Relaxed structures: TiO2

Shear strain was applied to TiO2 between [100] and [001]. The strain is the decrease of the right angle between them, in hundredths of a radian. Only the atoms relaxed in the strained cells.

TiO2 (I41/amd), +1.5% shear strain between [100] and [001], relaxed in r2SCAN (our DFT code):
{"group": "C2/m", "cell": {"a": 10.249, "b": 3.778, "c": 3.778, "beta": 110.77}, "sites": [["O", "4i", 0.0822, 0, 0.8297], ["O", "4i", 0.1678, 0.5, 0.4125], ["Ti", "4i", 0.125, 0, 0.3703]]}

TiO2 (I41/amd), +1.5% shear strain between [100] and [001], relaxed in AM05 (SIESTA):
{"group": "C2/m", "cell": {"a": 10.242, "b": 3.773, "c": 3.773, "beta": 110.75}, "sites": [["O", "4i", 0.0823, 0, 0.8295], ["O", "4i", 0.1677, 0.5, 0.4116], ["Ti", "4i", 0.125, 0, 0.3688]]}

TiO2 (I41/amd), +3% shear strain between [100] and [001], relaxed in r2SCAN (our DFT code):
{"group": "C2/m", "cell": {"a": 10.196, "b": 3.778, "c": 3.778, "beta": 110.02}, "sites": [["O", "4i", 0.0821, 0, 0.8271], ["O", "4i", 0.1679, 0.5, 0.4073], ["Ti", "4i", 0.1251, 0, 0.3657]]}

TiO2 (I41/amd), +3% shear strain between [100] and [001], relaxed in AM05 (SIESTA):
{"group": "C2/m", "cell": {"a": 10.19, "b": 3.773, "c": 3.774, "beta": 110.01}, "sites": [["O", "4i", 0.0822, 0, 0.8268], ["O", "4i", 0.1679, 0.5, 0.4059], ["Ti", "4i", 0.1251, 0, 0.3638]]}

TiO2 (I41/amd), +4.5% shear strain between [100] and [001], relaxed in r2SCAN (our DFT code):
{"group": "C2/m", "cell": {"a": 10.144, "b": 3.778, "c": 3.779, "beta": 109.27}, "sites": [["O", "4i", 0.0819, 0, 0.8244], ["O", "4i", 0.1681, 0.5, 0.4023], ["Ti", "4i", 0.1251, 0, 0.361]]}

TiO2 (I41/amd), +4.5% shear strain between [100] and [001], relaxed in AM05 (SIESTA):
{"group": "C2/m", "cell": {"a": 10.138, "b": 3.773, "c": 3.774, "beta": 109.25}, "sites": [["O", "4i", 0.0819, 0, 0.8239], ["O", "4i", 0.1681, 0.5, 0.4002], ["Ti", "4i", 0.1251, 0, 0.3589]]}
